Relaxed structures: HfAl2

One point defect at a time was put into HfAl2: Hf vacancy; Al-on-Hf antisite. The perfect cell has 36 atoms. Its lattice was held, and the atoms relaxed.

HfAl2 (P63/mmc), relaxed in r2SCAN (VASP):
{"group": "P6_3/mmc", "cell": {"a": 5.222, "c": 8.652}, "sites": [["Al", "2a", 0, 0, 0], ["Al", "6h", 0.1707, 0.3414, 0.75], ["Hf", "4f", "1/3", "2/3", 0.0643]]}

A neutral Hf vacancy in HfAl2 (P63/mmc), 36-atom cell, relaxed in r2SCAN (VASP):
{"group": "P31m", "cell": {"a": 9.044, "c": 8.652}, "sites": [["Al", "3c", 0, 0.164, 0.2454], ["Al", "3c", 0, 0.3345, 0.9997], ["Al", "3c", 0, 0.3399, 0.5], ["Al", "3c", 0, 0.5052, 0.7519], ["Al", "6d", 0.1652, 0.8282, 0.7519], ["Al", "6d", 0.1692, 0.5063, 0.2494], ["Hf", "1a", 0, 0, 0.9274], ["Hf", "2b", "1/3", "2/3", 0.5647], ["Hf", "2b", "1/3", "2/3", 0.9372], ["Hf", "3c", 0, 0.6693, 0.0651], ["Hf", "3c", 0, 0.6747, 0.4369]]}

A neutral Hf vacancy in HfAl2 (P63/mmc), 36-atom cell, relaxed in PBEsol (VASP):
{"group": "P31m", "cell": {"a": 9.022, "c": 8.641}, "sites": [["Al", "3c", 0, 0.1639, 0.2459], ["Al", "3c", 0, 0.3343, 0.9996], ["Al", "3c", 0, 0.3395, 0.5], ["Al", "3c", 0, 0.5052, 0.7519], ["Al", "6d", 0.1649, 0.8283, 0.7515], ["Al", "6d", 0.1692, 0.5064, 0.2494], ["Hf", "1a", 0, 0, 0.9282], ["Hf", "2b", "1/3", "2/3", 0.565], ["Hf", "2b", "1/3", "2/3", 0.9371], ["Hf", "3c", 0, 0.6692, 0.0651], ["Hf", "3c", 0, 0.674, 0.4366]]}

A neutral Al-on-Hf antisite in HfAl2 (P63/mmc), 36-atom cell, relaxed in r2SCAN (VASP):
{"group": "P31m", "cell": {"a": 9.044, "c": 8.652}, "sites": [["Al", "1a", 0, 0, 0.5525], ["Al", "3c", 0, 0.1641, 0.2475], ["Al", "3c", 0, 0.3349, 0.9996], ["Al", "3c", 0, 0.3393, 0.5009], ["Al", "3c", 0, 0.5056, 0.7515], ["Al", "6d", 0.1641, 0.8291, 0.7513], ["Al", "6d", 0.1693, 0.5056, 0.2504], ["Hf", "1a", 0, 0, 0.9261], ["Hf", "2b", "1/3", "2/3", 0.5659], ["Hf", "2b", "1/3", "2/3", 0.9374], ["Hf", "3c", 0, 0.6692, 0.0651], ["Hf", "3c", 0, 0.6721, 0.437]]}

A neutral Al-on-Hf antisite in HfAl2 (P63/mmc), 36-atom cell, relaxed in PBEsol (VASP):
{"group": "P31m", "cell": {"a": 9.022, "c": 8.641}, "sites": [["Al", "1a", 0, 0, 0.5541], ["Al", "3c", 0, 0.164, 0.2472], ["Al", "3c", 0, 0.335, 0.9997], ["Al", "3c", 0, 0.3397, 0.5008], ["Al", "3c", 0, 0.5057, 0.7516], ["Al", "6d", 0.1642, 0.8289, 0.7513], ["Al", "6d", 0.1694, 0.5058, 0.2503], ["Hf", "1a", 0, 0, 0.9257], ["Hf", "2b", "1/3", "2/3", 0.5661], ["Hf", "2b", "1/3", "2/3", 0.9374], ["Hf", "3c", 0, 0.6692, 0.0651], ["Hf", "3c", 0, 0.6721, 0.4367]]}
